Relaxed structures: GaN

The outermost plane of Ga on both faces of a (110) film of GaN was replaced by Al, Sc or In. The film has 12 atoms in its cell. They relaxed, at the in-plane lattice that an earlier step gave it.

A (110) film of GaN, about 10 Å thick, relaxed in PBEsol:
12
Lattice="4.4981 0 0 0 3.1806 0 0 0 20.9519" pbc="T T F"
N 1.163 0 6.468
Ga 2.064 1.59 6.711
Ga 0.027 0 8.039
N 3.423 1.59 8.08
N 1.158 0 9.674
Ga 2.285 1.59 9.7
Ga 0.036 0 11.252
N 3.407 1.59 11.278
N 1.174 0 12.872
Ga 2.276 1.59 12.913
Ga 4.313 0 14.241
N 3.412 1.59 14.484

A (110) film of GaN, about 10 Å thick, relaxed in r2SCAN+D3(BJ):
12
Lattice="4.4981 0 0 0 3.1806 0 0 0 20.9519" pbc="T T F"
N 1.172 0 6.49
Ga 2.068 1.59 6.716
Ga 0.022 0 8.047
N 3.421 1.59 8.087
N 1.156 0 9.677
Ga 2.281 1.59 9.703
Ga 0.032 0 11.249
N 3.405 1.59 11.275
N 1.172 0 12.865
Ga 2.271 1.59 12.905
Ga 4.317 0 14.236
N 3.421 1.59 14.462

A (110) film of GaN, about 10 Å thick, with Al for the outermost Ga, relaxed in PBEsol:
12
Lattice="4.4981 0 0 0 3.1806 0 0 0 21.0172" pbc="T T F"
N 1.245 0 6.577
Al 2.056 1.59 6.791
Ga 0.012 0 8.069
N 3.398 1.59 8.089
N 1.139 0 9.711
Ga 2.27 1.59 9.728
Ga 0.021 0 11.289
N 3.388 1.59 11.306
N 1.149 0 12.928
Ga 2.261 1.59 12.949
Al 4.305 0 14.227
N 3.494 1.59 14.44

A (110) film of GaN, about 10 Å thick, with Al for the outermost Ga, relaxed in r2SCAN+D3(BJ):
12
Lattice="4.4981 0 0 0 3.1806 0 0 0 21.0172" pbc="T T F"
N 1.257 0 6.601
Al 2.057 1.59 6.799
Ga 0.008 0 8.075
N 3.395 1.59 8.094
N 1.137 0 9.714
Ga 2.267 1.59 9.732
Ga 0.018 0 11.285
N 3.386 1.59 11.303
N 1.146 0 12.923
Ga 2.257 1.59 12.942
Al 4.306 0 14.218
N 3.506 1.59 14.416

A (110) film of GaN, about 10 Å thick, with Sc for the outermost Ga, relaxed in PBEsol:
12
Lattice="4.4981 0 0 0 3.1806 0 0 0 21.0172" pbc="T T F"
Sc 2.267 1.59 6.406
N 1.089 0 6.485
Ga 0.011 0 8.104
N 3.377 1.59 8.135
N 1.128 0 9.708
Ga 2.25 1.59 9.721
Ga 0.001 0 11.296
N 3.377 1.59 11.309
N 1.127 0 12.882
Ga 2.26 1.59 12.913
N 3.338 1.59 14.532
Sc 0.018 0 14.611

A (110) film of GaN, about 10 Å thick, with Sc for the outermost Ga, relaxed in r2SCAN+D3(BJ):
12
Lattice="4.4981 0 0 0 3.1806 0 0 0 21.0172" pbc="T T F"
Sc 2.263 1.59 6.413
N 1.076 0 6.485
Ga 0.012 0 8.113
N 3.383 1.59 8.145
N 1.133 0 9.709
Ga 2.254 1.59 9.725
Ga 0.005 0 11.292
N 3.382 1.59 11.308
N 1.133 0 12.872
Ga 2.261 1.59 12.905
N 3.325 1.59 14.532
Sc 0.014 0 14.605

A (110) film of GaN, about 10 Å thick, with In for the outermost Ga, relaxed in PBEsol:
12
Lattice="4.4981 0 0 0 3.1806 0 0 0 21.0172" pbc="T T F"
N 0.878 0 6.312
In 2.168 1.59 6.476
Ga 0.073 0 8.083
N 3.474 1.59 8.169
N 1.206 0 9.696
Ga 2.322 1.59 9.739
Ga 0.073 0 11.279
N 3.455 1.59 11.322
N 1.225 0 12.848
Ga 2.322 1.59 12.935
In 4.417 0 14.541
N 3.127 1.59 14.705

A (110) film of GaN, about 10 Å thick, with In for the outermost Ga, relaxed in r2SCAN+D3(BJ):
12
Lattice="4.4981 0 0 0 3.1806 0 0 0 21.0172" pbc="T T F"
N 0.882 0 6.332
In 2.174 1.59 6.477
Ga 0.067 0 8.093
N 3.473 1.59 8.178
N 1.205 0 9.698
Ga 2.319 1.59 9.742
Ga 0.07 0 11.276
N 3.454 1.59 11.319
N 1.224 0 12.839
Ga 2.316 1.59 12.924
In 4.423 0 14.541
N 3.131 1.59 14.685
